Computed properties of Mg2Ge2AsP3 (C2)

This crystal was derived from MgSiP2 (I-42d) by replacing Si by Ge, then replacing 25% of the P by As in an ordered pattern.

We optimised the atoms and lattice with plane-wave PBE in GPAW, keeping the symmetry. We then ran LAK (VASP) on the result. For comparison we relaxed it with the machine-learned potential SevenNet-0.

Computing times, on virtual CPUs of a shared server
Method | k-points | One run
PBE (GPAW) | 6×6×6 | 3.2 min on 4 CPUs
LAK (VASP) | 6×6×6 | not given
SevenNet-0 | n/a | under 1 s on 1 CPU
One run is the wall time to compute the 8-atom cell from scratch, at fixed geometry with those k-points, plus any analysis of its bands, orbitals and charges, which differs between methods.

The formation energy's elemental references include orthorhombic P.

The crystal is monoclinic (C2). Its primitive cell in POSCAR format:
Mg2Ge2AsP3
1.0
-2.9159 2.9617 5.4518
2.9159 -2.9155 5.4269
2.9159 2.9155 -5.4269
Mg Ge As P
2 2 1 3
Direct
0.504 0.5023 0.0159
0.246 0.7618 0.4982
0.9939 0.993 0.9897
0.7561 0.2458 0.4991
0.375 0.3539 0.4789
0.6546 0.1213 0.0268
0.875 0.8996 0.5246
0.0954 0.6222 0.9667

Mg has 1 As at 2.63 and 3 P at 2.54 to 2.56 Å; Ge has 1 As at 2.46 and 3 P at 2.36 to 2.37 Å.

Property | Method and value
Band gap (eV) | PBE gives 1.32, LAK gives 2.02
Formation energy (eV/atom) | PBE gives −0.319, SevenNet-0 gives −0.322
Volume per atom (Å³) | PBE gives 23.30, SevenNet-0 gives 23.29
Bulk modulus (GPa) | SevenNet-0 gives 59
Harmonic-mean electron mass (m_e) | PBE gives 0.137
Harmonic-mean hole mass (m_e) | PBE gives 0.24, LAK gives 0.31

In PBE the gap is direct; the valence edge is mainly P p and As p; the conduction edge is mainly P s and Ge s. Local-orbital revPBE+D3(BJ) in the program CP2K has no result, as it failed a test of convergence.

At 0 K, SevenNet-0 finds no imaginary vibration in a supercell of 64 atoms.